Relaxed structures: Mn2Ga2S5

In Mn2Ga2S5, the spins of the Mn atoms were started parallel, alternating in sign from one plane of Mn to the next, or absent. The atoms, the lattice and the sizes of the moments relaxed in each state.

Mn2Ga2S5 (P-3m1), spins ferromagnetic, relaxed in r2SCAN+rVV10 (VASP):
{"group": "P-3m1", "cell": {"a": 3.681, "c": 15.263}, "sites": [["Ga", "2d", "1/3", "2/3", 0.6691], ["Mn", "2d", "1/3", "2/3", 0.0993], ["S", "1a", 0, 0, 0], ["S", "2d", "1/3", "2/3", 0.3962], ["S", "2d", "1/3", "2/3", 0.8126]]}

Mn2Ga2S5 (P-3m1), spins ferromagnetic, relaxed in rev-vdW-DF2 (VASP):
{"group": "P-3m1", "cell": {"a": 3.648, "c": 15.172}, "sites": [["Ga", "2d", "1/3", "2/3", 0.6712], ["Mn", "2d", "1/3", "2/3", 0.095], ["S", "1a", 0, 0, 0], ["S", "2d", "1/3", "2/3", 0.3975], ["S", "2d", "1/3", "2/3", 0.8182]]}

Mn2Ga2S5 (started in P-3m1), spins alternating (11-20) planes, relaxed in r2SCAN+rVV10 (VASP):
{"group": "C2/m", "cell": {"a": 6.366, "b": 3.674, "c": 15.231, "beta": 90.07}, "sites": [["Ga", "4i", 0.1706, 0.5, 0.3309], ["Mn", "4i", 0.1648, 0.5, 0.9011], ["S", "2a", 0, 0, 0], ["S", "4i", 0.1626, 0.5, 0.6035], ["S", "4i", 0.1693, 0.5, 0.187]]}

Mn2Ga2S5 (started in P-3m1), spins alternating (11-20) planes, relaxed in rev-vdW-DF2 (VASP):
{"group": "C2/m", "cell": {"a": 6.358, "b": 3.658, "c": 15.178, "beta": 90.25}, "sites": [["Ga", "4i", 0.1695, 0.5, 0.6705], ["Mn", "4i", 0.1658, 0.5, 0.0965], ["S", "2a", 0, 0, 0], ["S", "4i", 0.1642, 0.5, 0.3976], ["S", "4i", 0.1688, 0.5, 0.8171]]}

Mn2Ga2S5 (P-3m1), no spin, relaxed in r2SCAN+rVV10 (VASP):
{"group": "P-3m1", "cell": {"a": 3.552, "c": 14.234}, "sites": [["Ga", "2d", "1/3", "2/3", 0.6866], ["Mn", "2d", "1/3", "2/3", 0.0653], ["S", "1a", 0, 0, 0], ["S", "2d", "1/3", "2/3", 0.3881], ["S", "2d", "1/3", "2/3", 0.8422]]}

Mn2Ga2S5 (P-3m1), no spin, relaxed in rev-vdW-DF2 (VASP):
{"group": "P-3m1", "cell": {"a": 3.564, "c": 14.247}, "sites": [["Ga", "2d", "1/3", "2/3", 0.6866], ["Mn", "2d", "1/3", "2/3", 0.0651], ["S", "1a", 0, 0, 0], ["S", "2d", "1/3", "2/3", 0.3898], ["S", "2d", "1/3", "2/3", 0.8445]]}
